Triclinic NaAuHPS4 from first principles

This crystal was modelled from Ag2HPS4 (P1) by replacing Ag by Au, then replacing 50% of the Au by Na in an ordered pattern.

We optimised the atoms and lattice with plane-wave r2SCAN in our DFT code. For comparison we relaxed it with the hybrid HSE06 (VASP) and PBEsol (our DFT code).

Computing times, on virtual CPUs of a shared AMD EPYC server
Method | k-points | One run
r2SCAN (our DFT code) | 5×5×5 | 1.9 min on 1 CPU
PBEsol (our DFT code) | 5×5×5 | 53 s on 1 CPU
r2SCAN+SOC (our DFT code) | 5×5×5 | 2 min on 2 CPUs
DD-r2SCANH (VASP) | 3×3×3 | not given
HSE06 (VASP) | 3×3×3 | not given
One run is the wall time to compute the 8-atom cell from scratch, at fixed geometry with those k-points, plus any analysis of its bands, orbitals and charges, which differs between methods. One run of DD-r2SCANH (VASP) leaves out the run for its permittivity. Semilocal runs correct the energies, forces and stresses of HSE06 (VASP) for a coarse k-mesh, and a single run's time leaves them out.

The cell's proportions changed by 24% as it relaxed. The formation energy's elemental references include orthorhombic P and the S8 molecule. The HSE06 k-mesh is coarse, which can put its gap about 0.05 eV off.

Method | Band gap (eV) | Formation energy (eV/atom) | Volume per atom (Å³) | Mean static permittivity
r2SCAN | 2.91 | −0.479 | 23.39 | 8.3
HSE06 | 3.84 | −0.451 | 25.09 | n/a
PBEsol | 2.33 | −0.389 | 22.72 | 9.5

In r2SCAN the gap is indirect; the valence edge is mainly S p. Local-orbital PBEsol in the program SIESTA has no result, as its relaxation didn't settle in 14 steps. Local-orbital PBEsol in the program CP2K has no result, as its relaxation didn't settle in 14 steps.

At 0 K, r2SCAN finds no imaginary vibration at the zone centre.

data_NaAuHPS4
_symmetry_space_group_name_H-M 'P1'
_symmetry_Int_Tables_number 1
_cell_length_a 6.211
_cell_length_b 6.283
_cell_length_c 6.364
_cell_angle_alpha 112.74
_cell_angle_beta 95.86
_cell_angle_gamma 118.96
loop_
_atom_site_label
_atom_site_fract_x
_atom_site_fract_y
_atom_site_fract_z
H1 0.2067 0.8383 0.4022
P1 0.6989 0.4882 0.2778
S1 0.61 0.1554 0.9443
S2 0.7594 0.4414 0.561
S3 0.0208 0.8767 0.3331
S4 0.3985 0.5472 0.2396
Na1 0.0098 0.0152 0.8577
Au1 0.499 0.8242 0.0634